Relaxed structures: MnZrO3

One point defect at a time was put into MnZrO3: Mn interstitial; H interstitial. The perfect cell has 40 atoms. Its lattice was held, and the atoms relaxed.

A neutral Mn interstitial in MnZrO3 (R-3), 40-atom cell, spin-polarized, relaxed in PBEsol (Quantum ESPRESSO):
{"group": "R3", "cell": {"a": 10.784, "c": 14.241}, "sites": [["Mn", "3a", 0, 0, 0.1197], ["Mn", "3a", 0, 0, 0.5003], ["Mn", "3a", 0, 0, 0.874], ["Mn", "9b", 0.0064, 0.5017, 0.1411], ["Mn", "9b", 0.1659, 0.8303, 0.1926], ["O", "9b", 0.0027, 0.3523, 0.254], ["O", "9b", 0.0096, 0.167, 0.7598], ["O", "9b", 0.0151, 0.187, 0.0779], ["O", "9b", 0.0153, 0.8442, 0.5926], ["O", "9b", 0.0197, 0.6835, 0.0792], ["O", "9b", 0.1589, 0.681, 0.5865], ["O", "9b", 0.161, 0.1503, 0.2396], ["O", "9b", 0.1735, 0.0184, 0.4113], ["Zr", "3a", 0, 0, 0.326], ["Zr", "3a", 0, 0, 0.6804], ["Zr", "9b", 0.1624, 0.8291, 0.6883], ["Zr", "9b", 0.1633, 0.3337, 0.9769]]}

A neutral H interstitial in MnZrO3 (R-3), 40-atom cell, spin-polarized, relaxed in PBEsol (Quantum ESPRESSO):
41
Lattice="3.113 -5.3918 -4.7471 -3.113 -5.3918 4.7471 -6.226 0 -4.7471" pbc="T T T"
Zr -3.046 -5.398 -7.391
O -3.089 -7.078 -6.014
O -1.685 -4.581 -5.954
O -4.493 -4.651 -5.932
Mn -4.588 -2.695 -5.156
Mn -4.637 -8.146 -5.095
Mn -0.004 -5.363 -5.094
Mn -3.153 -5.405 -4.317
O 1.489 -6.042 -3.581
O -6.155 -3.678 -3.623
O -5.992 -8.956 -3.488
O -3.18 -8.873 -3.516
O -4.701 -6.516 -3.483
O -0.045 -3.792 -3.488
O -3.232 -3.499 -3.452
O -4.686 -1.135 -3.514
O -1.493 -6.147 -3.425
Zr -1.455 -8.09 -2.66
Zr -6.24 -5.547 -2.571
Zr -1.509 -2.782 -2.536
Zr 0.063 -5.487 -2.078
Zr -4.655 -2.739 -2.072
Zr -4.553 -8.131 -2.046
O -1.508 -9.72 -1.184
O -2.924 -7.316 -1.182
O -6.094 -7.084 -1.162
O -7.641 -4.686 -1.178
O -4.847 -4.576 -1.22
O -0.114 -1.901 -1.191
O -0.162 -7.286 -1.119
O -1.349 -4.376 -1.069
O -3.055 -1.984 -1.124
Mn -3.064 -5.438 -0.35
H -0.393 -3.915 0.228
Mn -1.535 -8.144 0.415
Mn -6.161 -5.413 0.471
Mn -2.096 -2.466 0.687
O -3.199 -3.976 1.198
O -4.525 -6.338 1.335
O -1.677 -6.258 1.303
Zr -3.132 -5.457 2.747
